Relaxed structures: TaNbC2

The crystal structure of TaNbC2 at 5 GPa was changed from P-6m2 to P3m1 or R-3m. The composition was held, and the atoms and the lattice relaxed at 5 GPa within each structure's symmetry.

TaNbC2 (R-3m), at 5 GPa, relaxed in PBE (GPAW):
{"group": "R-3m", "cell": {"a": 3.149, "c": 15.441}, "sites": [["C", "6c", 0, 0, 0.2509], ["Nb", "3b", 0, 0, 0.5], ["Ta", "3a", 0, 0, 0]]}
